Relaxed structures: LiMg6GaO8

One point defect at a time was put into LiMg6GaO8: O vacancy (next to 6 Mg); Ga-on-Mg antisite (site 3 of 3). The perfect cell has 32 atoms. Its lattice was held, and the atoms relaxed.

A neutral O vacancy (next to 6 Mg) in LiMg6GaO8 (P4/mmm), 32-atom cell, relaxed in PBE (VASP):
{"group": "I4mm", "cell": {"a": 5.986, "c": 16.98}, "sites": [["Ga", "4b", 0, 0.5, 0.2501], ["Li", "4b", 0, 0.5, 0.5], ["Mg", "2a", 0, 0, 0.2503], ["Mg", "2a", 0, 0, 0.4995], ["Mg", "2a", 0, 0, 0.7504], ["Mg", "2a", 0, 0, 0.9989], ["Mg", "8c", 0.2488, 0.2488, 0.619], ["Mg", "8c", 0.2499, 0.2499, 0.3807], ["O", "2a", 0, 0, 0.3733], ["O", "2a", 0, 0, 0.6265], ["O", "2a", 0, 0, 0.8737], ["O", "4b", 0, 0.5, 0.1367], ["O", "4b", 0, 0.5, 0.3637], ["O", "8c", 0.2493, 0.2493, 0.7505], ["O", "8c", 0.2496, 0.2496, 0.4998]]}

A neutral Ga-on-Mg antisite (site 3 of 3) in LiMg6GaO8 (P4/mmm), 32-atom cell, relaxed in PBE (VASP):
32
Lattice="0 0 -5.9859 -5.9859 0 0 2.993 8.4898 -2.993" pbc="T T T"
Mg 0.019 8.475 -8.96
Li 2.971 8.476 -8.956
Mg -1.496 6.478 -7.482
Mg 1.496 6.49 -7.482
O -3.018 2.141 -6.011
O 0.044 2.198 -6.03
Mg -2.993 4.26 -5.986
Ga -0.004 4.275 -5.982
O -2.99 6.349 -5.983
O -0.003 6.29 -5.983
Li 0.022 8.476 -6.008
Mg 2.974 8.475 -6.005
O -4.489 0.006 -4.489
O -1.496 0.024 -4.489
Mg -4.489 2.017 -4.489
Mg -1.496 2.025 -4.489
O -4.489 4.233 -4.489
O -1.496 4.195 -4.489
Mg -1.496 6.474 -4.489
Mg 1.496 6.478 -4.489
O 0.025 2.141 -2.968
Ga -2.989 4.275 -2.997
Mg 0 4.26 -2.993
O -2.99 6.29 -2.996
O -0.003 6.349 -2.996
O -3.037 2.198 -2.949
O -1.496 0.006 -1.496
O -4.489 0.054 -1.496
Ga -4.489 1.984 -1.496
Mg -1.496 2.017 -1.496
O -4.489 4.192 -1.496
O -1.496 4.233 -1.496
